Relaxed structures: TaNbC2

The Nb and Ta atoms of TaNbC2 were arranged in different patterns on the sites that they share. All patterns used one cell of 16 atoms with 8 of these sites, and the atoms and the lattice relaxed.

TaNbC2 (Pmm2), relaxed in PBEsol (Quantum ESPRESSO):
{"group": "Pmm2", "cell": {"a": 2.857, "b": 3.025, "c": 5.241}, "sites": [["C", "1a", 0, 0, 0.169], ["C", "1b", 0, 0.5, 0.6644], ["Nb", "1c", 0.5, 0, 0.833], ["Ta", "1d", 0.5, 0.5, 0.3336]]}
